Relaxed structures: La2GeI2

Sheets with different numbers of (0001) layers were taken from layered La2GeI2, stacked as in the bulk. Each sheet stands free in vacuum, and its atoms and in-plane lattice relaxed.

La2GeI2 (R-3m), relaxed in HSE06+D3 (VASP):
{"group": "R-3m", "cell": {"a": 4.477, "c": 32.933}, "sites": [["Ge", "3a", 0, 0, 0], ["I", "6c", 0, 0, 0.2206], ["La", "6c", 0, 0, 0.3841]]}

La2GeI2 (R-3m), relaxed in rVV10 (our DFT code):
{"group": "R-3m", "cell": {"a": 4.507, "c": 32.306}, "sites": [["Ge", "3a", 0, 0, 0], ["I", "6c", 0, 0, 0.2166], ["La", "6c", 0, 0, 0.3858]]}

La2GeI2 (R-3m), relaxed in r2SCAN+D3(BJ)-ATM (our DFT code):
{"group": "R-3m", "cell": {"a": 4.482, "c": 32.692}, "sites": [["Ge", "3a", 0, 0, 0], ["I", "6c", 0, 0, 0.2191], ["La", "6c", 0, 0, 0.3846]]}

A sheet of La2GeI2 (R-3m), 1 layer, relaxed in HSE06+D3 (VASP):
5
Lattice="4.4758 0 0 -2.2379 3.8762 0 0 0 20.54" pbc="T T F"
I 0 2.584 6.545
La 2.238 1.292 8.596
Ge 0 0 10.27
La 0 2.584 11.944
I 2.238 1.292 13.995

A sheet of La2GeI2 (R-3m), 1 layer, relaxed in rVV10 (our DFT code):
5
Lattice="4.504 0 0 -2.252 3.9006 0 0 0 20.54" pbc="T T F"
I 0 2.6 6.49
La 2.252 1.3 8.573
Ge 0 0 10.27
La 0 2.6 11.967
I 2.252 1.3 14.05

A sheet of La2GeI2 (R-3m), 1 layer, relaxed in r2SCAN+D3(BJ) (our DFT code):
5
Lattice="4.4794 0 0 -2.2397 3.8793 0 0 0 20.54" pbc="T T F"
I 0 2.586 6.527
La 2.24 1.293 8.592
Ge 0 0 10.27
La 0 2.586 11.948
I 2.24 1.293 14.013

A sheet of La2GeI2 (R-3m), 1 layer, relaxed in r2SCAN+D3(BJ)-ATM (our DFT code):
5
Lattice="4.4825 0 0 -2.2412 3.8819 0 0 0 20.54" pbc="T T F"
I 0 2.588 6.529
La 2.241 1.294 8.593
Ge 0 0 10.27
La 0 2.588 11.947
I 2.241 1.294 14.011

A sheet of La2GeI2 (R-3m), 2 layers, relaxed in HSE06+D3 (VASP):
10
Lattice="4.476 0 0 -2.238 3.8764 0 0 0 31.3087" pbc="T T F"
I 0 2.584 6.435
La 2.238 1.292 8.485
Ge 0 0 10.158
La 0 2.584 11.83
I 2.238 1.292 13.873
I 0 0 17.436
La 0 2.584 19.478
Ge 2.238 1.292 21.15
La 0 0 22.823
I 0 2.584 24.874

A sheet of La2GeI2 (R-3m), 2 layers, relaxed in rVV10 (our DFT code):
10
Lattice="4.5057 0 0 -2.2529 3.9021 0 0 0 31.3087" pbc="T T F"
I 0 2.601 6.49
La 2.253 1.301 8.572
Ge 0 0 10.268
La 0 2.601 11.963
I 2.253 1.301 14.04
I 0 0 17.269
La 0 2.601 19.346
Ge 2.253 1.301 21.04
La 0 0 22.737
I 0 2.601 24.818

A sheet of La2GeI2 (R-3m), 2 layers, relaxed in r2SCAN+D3(BJ) (our DFT code):
10
Lattice="4.4791 0 0 -2.2396 3.879 0 0 0 31.3087" pbc="T T F"
I 0 2.586 6.491
La 2.24 1.293 8.556
Ge 0 0 10.234
La 0 2.586 11.91
I 2.24 1.293 13.967
I 0 0 17.342
La 0 2.586 19.398
Ge 2.24 1.293 21.075
La 0 0 22.753
I 0 2.586 24.818

A sheet of La2GeI2 (R-3m), 2 layers, relaxed in r2SCAN+D3(BJ)-ATM (our DFT code):
10
Lattice="4.4817 0 0 -2.2409 3.8813 0 0 0 31.3087" pbc="T T F"
I 0 2.588 6.455
La 2.241 1.294 8.52
Ge 0 0 10.198
La 0 2.588 11.875
I 2.241 1.294 13.935
I 0 0 17.374
La 0 2.588 19.434
Ge 2.241 1.294 21.111
La 0 0 22.789
I 0 2.588 24.853

A sheet of La2GeI2 (R-3m), 3 layers, relaxed in HSE06+D3 (VASP):
15
Lattice="4.4754 0 0 -2.2377 3.8758 0 0 0 42.0775" pbc="T T F"
I 0 2.584 6.311
La 2.238 1.292 8.363
Ge 0 0 10.036
La 0 2.584 11.709
I 2.238 1.292 13.752
I 0 0 17.322
La 0 2.584 19.366
Ge 2.238 1.292 21.039
La 0 0 22.711
I 0 2.584 24.755
I 2.238 1.292 28.325
La 0 0 30.369
Ge 0 2.584 32.041
La 2.238 1.292 33.715
I 0 0 35.766

A sheet of La2GeI2 (R-3m), 3 layers, relaxed in rVV10 (our DFT code):
15
Lattice="4.5066 0 0 -2.2533 3.9029 0 0 0 42.0775" pbc="T T F"
I 0 2.602 6.497
La 2.253 1.301 8.578
Ge 0 0 10.274
La 0 2.602 11.969
I 2.253 1.301 14.044
I 0 0 17.269
La 0 2.602 19.345
Ge 2.253 1.301 21.039
La 0 0 22.733
I 0 2.602 24.808
I 2.253 1.301 28.033
La 0 0 30.109
Ge 0 2.602 31.803
La 2.253 1.301 33.499
I 0 0 35.58

A sheet of La2GeI2 (R-3m), 3 layers, relaxed in r2SCAN+D3(BJ) (our DFT code):
15
Lattice="4.4806 0 0 -2.2403 3.8803 0 0 0 42.0775" pbc="T T F"
I 0 2.587 6.487
La 2.24 1.293 8.552
Ge 0 0 10.229
La 0 2.587 11.905
I 2.24 1.293 13.959
I 0 0 17.311
La 0 2.587 19.364
Ge 2.24 1.293 21.039
La 0 0 22.713
I 0 2.587 24.767
I 2.24 1.293 28.118
La 0 0 30.172
Ge 0 2.587 31.848
La 2.24 1.293 33.526
I 0 0 35.59

A sheet of La2GeI2 (R-3m), 3 layers, relaxed in r2SCAN+D3(BJ)-ATM (our DFT code):
15
Lattice="4.4804 0 0 -2.2402 3.8802 0 0 0 42.0775" pbc="T T F"
I 0 2.587 6.345
La 2.24 1.293 8.411
Ge 0 0 10.089
La 0 2.587 11.768
I 2.24 1.293 13.831
I 0 0 17.297
La 0 2.587 19.36
Ge 2.24 1.293 21.039
La 0 0 22.717
I 0 2.587 24.78
I 2.24 1.293 28.247
La 0 0 30.31
Ge 0 2.587 31.988
La 2.24 1.293 33.667
I 0 0 35.733
